Relaxed structures: Ti2CN

In Ti2CN, every Ti atom was replaced by Zr, In or Hf. Each began in the structure of Ti2CN, and the atoms and the lattice relaxed within its symmetry.

Ti2CN (R-3m), relaxed in rSCAN (VASP):
{"group": "R-3m", "cell": {"a": 3.027, "c": 29.656}, "sites": [["C", "6c", 0, 0, 0.124], ["N", "6c", 0, 0, 0.3737], ["Ti", "3a", 0, 0, 0], ["Ti", "3b", 0, 0, 0.5], ["Ti", "6c", 0, 0, 0.2498]]}

Zr2CN (R-3m), relaxed in rSCAN (VASP):
{"group": "R-3m", "cell": {"a": 3.288, "c": 32.162}, "sites": [["C", "6c", 0, 0, 0.1235], ["N", "6c", 0, 0, 0.3732], ["Zr", "3a", 0, 0, 0], ["Zr", "3b", 0, 0, 0.5], ["Zr", "6c", 0, 0, 0.2496]]}

In2CN (R-3m), relaxed in PBEsol (VASP):
{"group": "R-3m", "cell": {"a": 3.306, "c": 33.147}, "sites": [["C", "6c", 0, 0, 0.3761], ["In", "3a", 0, 0, 0], ["In", "3b", 0, 0, 0.5], ["In", "6c", 0, 0, 0.2483], ["N", "6c", 0, 0, 0.1267]]}

In2CN (R-3m), relaxed in rSCAN (VASP):
{"group": "R-3m", "cell": {"a": 3.312, "c": 33.26}, "sites": [["C", "6c", 0, 0, 0.3762], ["In", "3a", 0, 0, 0], ["In", "3b", 0, 0, 0.5], ["In", "6c", 0, 0, 0.2481], ["N", "6c", 0, 0, 0.1268]]}

Hf2CN (R-3m), relaxed in PBEsol (VASP):
{"group": "R-3m", "cell": {"a": 3.222, "c": 31.484}, "sites": [["C", "6c", 0, 0, 0.1237], ["Hf", "3a", 0, 0, 0], ["Hf", "3b", 0, 0, 0.5], ["Hf", "6c", 0, 0, 0.2497], ["N", "6c", 0, 0, 0.3734]]}

Hf2CN (R-3m), relaxed in rSCAN (VASP):
{"group": "R-3m", "cell": {"a": 3.236, "c": 31.627}, "sites": [["C", "6c", 0, 0, 0.1235], ["Hf", "3a", 0, 0, 0], ["Hf", "3b", 0, 0, 0.5], ["Hf", "6c", 0, 0, 0.2493], ["N", "6c", 0, 0, 0.3732]]}

Hf2CN (R-3m), held on the lattice of Ti2CN, relaxed in PBEsol (VASP):
{"group": "R-3m", "cell": {"a": 3.007, "c": 29.456}, "sites": [["C", "6c", 0, 0, 0.124], ["Hf", "3a", 0, 0, 0], ["Hf", "3b", 0, 0, 0.5], ["Hf", "6c", 0, 0, 0.2504], ["N", "6c", 0, 0, 0.3739]]}

Hf2CN (R-3m), held on the lattice of Ti2CN, relaxed in rSCAN (VASP):
{"group": "R-3m", "cell": {"a": 3.027, "c": 29.658}, "sites": [["C", "6c", 0, 0, 0.1239], ["Hf", "3a", 0, 0, 0], ["Hf", "3b", 0, 0, 0.5], ["Hf", "6c", 0, 0, 0.2502], ["N", "6c", 0, 0, 0.3738]]}
